Relaxed structures: MgY2Ge2

The amount of Si in MgY2Ge2 was varied, by putting it in place of one Ge atom in cells of 20 and 10 atoms. In each cell the atoms and the lattice relaxed.

MgY2Ge2 (P4/mbm), relaxed in PBEsol (GPAW):
{"group": "P4/mbm", "cell": {"a": 7.2, "c": 4.193}, "sites": [["Ge", "4g", 0.1237, 0.3763, 0], ["Mg", "2a", 0, 0, 0], ["Y", "4h", 0.177, 0.677, 0.5]]}

Si substituting for Ge in MgY2Ge2 (P4/mbm), 12.5% Si, relaxed in PBEsol (GPAW):
{"group": "Imm2", "cell": {"a": 8.368, "b": 10.182, "c": 10.169}, "sites": [["Ge", "2a", 0, 0, 0.871], ["Ge", "2b", 0, 0.5, 0.1264], ["Ge", "2b", 0, 0.5, 0.3738], ["Ge", "4d", 0, 0.1236, 0.2498], ["Ge", "4d", 0, 0.3766, 0.7503], ["Mg", "4d", 0, 0.2486, 0.5006], ["Mg", "4d", 0, 0.2501, 0.9997], ["Si", "2a", 0, 0, 0.6289], ["Y", "4c", 0.2487, 0, 0.4279], ["Y", "4c", 0.2499, 0, 0.0727], ["Y", "8e", 0.2495, 0.1767, 0.7494]]}

Si substituting for Ge in MgY2Ge2 (P4/mbm), 25% Si, relaxed in PBEsol (GPAW):
10
Lattice="0 0 4.1848 7.1799 -0.0082 0 -0.0082 7.1799 0" pbc="T T T"
Mg 7.166 0 0
Si 4.459 0.865 0
Ge 0.883 2.701 0
Mg 3.594 3.572 0
Ge 6.287 4.469 0
Ge 2.711 6.305 0
Y 2.33 1.272 2.092
Y 5.894 2.3 2.092
Y 1.269 4.863 2.092
Y 4.858 5.916 2.092
